Orthorhombic WMoIr2Ni4 from first principles

This crystal was modelled from TaMoIr2Co4 (Amm2; itself made from TaMoCo6 by substitution) by replacing Ta by W, then replacing Co by Ni.

We optimised the atoms and lattice with plane-wave PBEsol in our DFT code, keeping the symmetry. We then ran the hybrid HSE06 (our DFT code) on the result. For comparison we relaxed it with the machine-learned potential PET-OMat-S and r2SCAN (our DFT code).

Computing times, on virtual CPUs of a shared AMD EPYC server
Method | k-points | One run
PBEsol (our DFT code) | 9×8×8 | 82 s on 1 CPU
MGGAC (VASP) | 9×8×8 | not given
r2SCAN (our DFT code) | 9×8×8 | 53 s on 1 CPU
HSE06 (our DFT code) | 7×7×7 | 75 s on 6 CPUs
HSEsol (our DFT code) | 7×7×7 | 72 s on 6 CPUs
PET-OMat-S | n/a | under 1 s on 1 CPU
One run is the wall time to compute the 8-atom cell from scratch, at fixed geometry with those k-points, plus any analysis of its bands, orbitals and charges, which differs between methods.

The properties listed below are for a state with no moment on Ni. HSE06 tends to make a metal's bands too wide and its moments too large, so a GGA is often nearer to measurement. The density of states is a broadened average over interpolated bands, and can be 20% or more from the value at the Fermi level itself.

The crystal is orthorhombic, Amm2 (No. 38), with a = 4.230 Å, b = 5.283 Å, c = 9.006 Å. Its sites are Ni 4d (0, 0.248, 0.089), 2a (0, 0, 0.830), 2b (1/2, 0, 0.164); Mo 2a (0, 0, 0.330); W 2b (1/2, 0, 0.664); Ir 4e (1/2, 0.255, 0.417).

Property | Method and value
Formation energy (eV/atom) | PBEsol gives −0.171, PET-OMat-S gives −0.157, r2SCAN gives −0.131
Volume per atom (Å³) | PBEsol gives 12.58, PET-OMat-S gives 12.99, r2SCAN gives 12.71
Bulk modulus (GPa) | PET-OMat-S gives 266, r2SCAN gives 293
Density of states at E_F (states/eV per atom) | PBEsol gives 0.84, HSE06 gives 0.49, r2SCAN gives 0.79
Shear modulus (GPa) | PET-OMat-S gives 109, r2SCAN gives 115
Debye temperature from elasticity (K) | PET-OMat-S gives 391, r2SCAN gives 400
Highest phonon at Γ (cm⁻¹) | PET-OMat-S gives 242, r2SCAN gives 253

It has no band gap in PBEsol. It has none in HSE06 or HSEsol either.

At 0 K, r2SCAN finds no imaginary vibration at the zone centre.